Crystal record: Hf3Zr3AlPb (R-3)

This crystal was built from Zr6AlSn (Pm-3; itself made from Nb3Sn by substitution) by making a 2 + 2 superlattice of Zr and Hf (111) planes, then replacing Sn by Pb.

How was it computed?
Structure relaxed by r2SCAN in the program VASP. Relaxed separately: PBEsol (VASP) and the machine-learned potential SevenNet-l3i5.

Computing times, on virtual CPUs of a shared Intel Xeon server
Method | k-points | One run
r2SCAN (VASP) | 5×5×5 | not given
r2SCAN (GPAW) | 5×5×5 | 19 min on 8 CPUs
PBEsol (VASP) | 5×5×5 | not given
LAK (VASP) | 5×5×5 | not given
SevenNet-l3i5 | n/a | under 1 s on 1 CPU
One run is the wall time to compute the 16-atom cell from scratch, at fixed geometry with those k-points, plus any analysis of its bands, orbitals and charges, which differs between methods.

The density of states is a broadened average over interpolated bands, and can be 20% or more from the value at the Fermi level itself. The k-mesh alone can make changes of about 3% in the density of states, so its trend here is hardly resolved.

Where are the atoms?
The crystal is trigonal (R-3). Its primitive cell in extended XYZ format, in Å:
16
Lattice="7.886 0 0 -3.943 6.8295 0 3.943 2.2765 6.4409" pbc="T T T"
Al 0 0 0
Al 0 4.553 3.22
Hf 5.899 6.799 2.41
Hf 1.987 2.307 4.031
Hf 2.939 5.151 2.41
Hf 4.947 3.955 4.031
Hf 0.952 7.397 4.031
Hf 6.934 1.709 2.41
Zr 1.984 4.547 5.616
Zr 5.902 4.559 0.825
Zr 6.889 2.838 5.616
Zr 0.997 6.268 0.825
Zr 0.987 2.832 0.825
Zr 6.899 6.274 5.616
Pb 3.943 2.276 1.617
Pb 3.943 6.83 4.824

What does the calculation predict?
Property | r2SCAN | PBEsol | SevenNet-l3i5
Formation energy (eV/atom) | −0.179 | −0.176 | −0.182
Volume per atom (Å³) | 21.68 | 21.05 | 21.52
Bulk modulus (GPa) | n/a | n/a | 101
Density of states within 0.4 eV of E_F (states/eV per atom) | 1.07 | 1.12 | n/a

It has no band gap in r2SCAN, and the states at the Fermi level are mainly Zr d and Hf d.

What is known of its stability?
At 0 K, SevenNet-l3i5 finds no imaginary vibration at the zone centre.